Trigonal PtZnSn2 from first principles

The starting structure is that of SnCu (P6_3/mmc), with Cu replaced by equal parts of Pt and Zn in one ordered arrangement.

LDA: plane-wave DFT (VASP), gave the structure
SevenNet-0: machine-learned potential, relaxed for itself

Computing times, on virtual CPUs of a shared server
Method | k-points | One run
LDA (VASP) | 10×10×7 | 61 s on 1 CPU
r2SCAN (VASP) | 10×10×7 | 4.4 min on 2 CPUs
SevenNet-0 | n/a | under 1 s on 1 CPU
One run is the wall time to compute the 4-atom cell from scratch, at fixed geometry with those k-points, plus any analysis of its bands, orbitals and charges, which differs between methods.

The density of states is a broadened average over interpolated bands, and can be 20% or more from the value at the Fermi level itself. The Fermi velocity is from interpolated bands, which at times puts it 10 to 20% too low.

{"space_group": "P-3m1 (No. 164)", "abc_angstrom": [4.273, 4.273, 5.111], "angles": [90, 90, 120], "sites": [["Zn", "1a", 0, 0, 0], ["Sn", "2d", 0.3333, 0.6667, 0.2723], ["Pt", "1b", 0, 0, 0.5]]}

Property | LDA | SevenNet-0
Formation energy (eV/atom) | −0.350 | −0.411
Volume per atom (Å³) | 20.20 | 21.80
Bulk modulus (GPa) | n/a | 69
Density of states at E_F (states/eV per atom) | 0.36 | n/a
Mean Fermi velocity (10⁵ m/s) | 9.6 | n/a

It has no band gap in LDA.

At 0 K, SevenNet-0 finds no imaginary vibration in a supercell of 32 atoms.